YPt2B2C (I4/mmm)

This crystal was derived from YRh2B2C (I4/mmm) by replacing Rh by Pt.

Structure relaxed by r2SCAN in our DFT code. Relaxed separately: PBEsol (our DFT code).

Computing times, on virtual CPUs of a shared AMD EPYC server
Method | k-points | One run
r2SCAN (our DFT code) | 11×11×11 | 46 s on 1 CPU
PBEsol (our DFT code) | 11×11×11 | 28 s on 1 CPU
MS2 (VASP) | 11×11×11 | not given
r2SCAN-L (VASP) | 11×11×11 | not given
HSE06 (our DFT code) | 9×9×9 | 34 s on 6 CPUs
HSE12 (our DFT code) | 9×9×9 | 32 s on 6 CPUs
One run is the wall time to compute the 6-atom cell from scratch, at fixed geometry with those k-points, plus any analysis of its bands, orbitals and charges, which differs between methods.

The formation energy's elemental references include diamond-cubic C. The plasma energy is the unscreened one, from the bands' slopes on the Fermi surface, which was sampled on a fine grid of its own, and not on the k-mesh. It is not the plasmon's energy, which is shifted by transitions between bands. Among metals that have been measured, Drude fits to optical data mostly come within 10% of such values for simple and noble metals. They are up to about 40% lower for transition metals and their compounds, and lower still for strongly correlated ones. The mean over directions is a root mean square. Spin-orbit coupling can matter with Pt: in tests on metals with 5d elements, it lowered the plasma energy by 5% typically and 17% at most. The resistivity is only the part that phonons cause in a perfect, ordered crystal, by the Boltzmann equation with harmonic phonons and no thermal expansion. In tests, half of 74 compounds measured 1.1 to 2 times r2SCAN's value, or 1.2 to 2.1 times PBEsol's, in part from their defects. A quarter measured more, carbides often several times as much, and a few about a third less than was computed. Spin-orbit coupling is left out, and can matter with Pt: in tests with Ta, W, Re, Ir and Pt, leaving it out put the resistivity 4 to 36% low. The mean over directions is the inverse of the mean conductivity, and is near a polycrystal's value.

Property | Method and value
Formation energy (eV/atom) | r2SCAN gives −0.723, PBEsol gives −0.650
Volume per atom (Å³) | r2SCAN gives 12.85, PBEsol gives 12.64
Resistivity from phonons at 300 K (mean over directions), in μΩ cm | r2SCAN gives 48.5, PBEsol gives 45.4
Drude plasma energy (mean over directions), in eV | r2SCAN gives 5.27, PBEsol gives 5.18

It has no band gap in r2SCAN. It has none in HSE06 or HSE12 either.

The measured lattice constant a is 3.79 Å (quoted by Tütüncü et al., 2015), while r2SCAN gives 3.777 Å. The measured lattice constant c is 10.71 Å (quoted by Tütüncü et al., 2015), while r2SCAN gives 10.805 Å. The measured volume per atom is 12.82 Å³ (quoted by Tütüncü et al., 2015), while r2SCAN gives 12.85 Å³.

At 0 K, r2SCAN finds no imaginary vibration in a supercell of 384 atoms.

The crystal is tetragonal (I4/mmm). Its primitive cell in POSCAR format:
YPt2B2C
1.0
0 -3.7772 0
-3.7772 0 0
1.8886 -1.8886 -5.4026
B C Y Pt
2 1 1 2
Direct
0.3637 0.6363 0.2727
0.6363 0.3637 0.7273
0.5 0.5 0
0 0 0
0.75 0.75 0.5
0.25 0.25 0.5